Relaxed structures: PbHfO3

The crystal structure of PbHfO3 was changed from Imma to Pm-3m or I4/mcm. The composition was held, and the atoms and the lattice relaxed within each structure's symmetry.

PbHfO3 (Imma), unstable to distortion according to a learned potential, relaxed in r2SCAN (VASP):
{"group": "Imma", "cell": {"a": 5.806, "b": 8.147, "c": 5.834}, "sites": [["Hf", "4a", 0, 0, 0], ["O", "4e", 0, 0.25, 0.0665], ["O", "8g", 0.25, 0.0388, 0.75], ["Pb", "4e", 0, 0.25, 0.5138]]}

PbHfO3 (Imma), unstable to distortion according to a learned potential, relaxed in PBE (VASP):
{"group": "Imma", "cell": {"a": 5.856, "b": 8.216, "c": 5.877}, "sites": [["Hf", "4a", 0, 0, 0], ["O", "4e", 0, 0.25, 0.0674], ["O", "8g", 0.25, 0.0388, 0.75], ["Pb", "4e", 0, 0.25, 0.5139]]}

PbHfO3 (I4/mcm), unstable to distortion according to a learned potential, relaxed in r2SCAN (VASP):
{"group": "I4/mcm", "cell": {"a": 5.768, "c": 8.296}, "sites": [["Hf", "4c", 0, 0, 0], ["O", "4a", 0, 0, 0.25], ["O", "8h", 0.2026, 0.2974, 0.5], ["Pb", "4b", 0, 0.5, 0.25]]}

PbHfO3 (I4/mcm), unstable to distortion according to a learned potential, relaxed in PBE (VASP):
{"group": "I4/mcm", "cell": {"a": 5.816, "c": 8.358}, "sites": [["Hf", "4c", 0, 0, 0], ["O", "4a", 0, 0, 0.25], ["O", "8h", 0.2027, 0.2973, 0.5], ["Pb", "4b", 0, 0.5, 0.25]]}
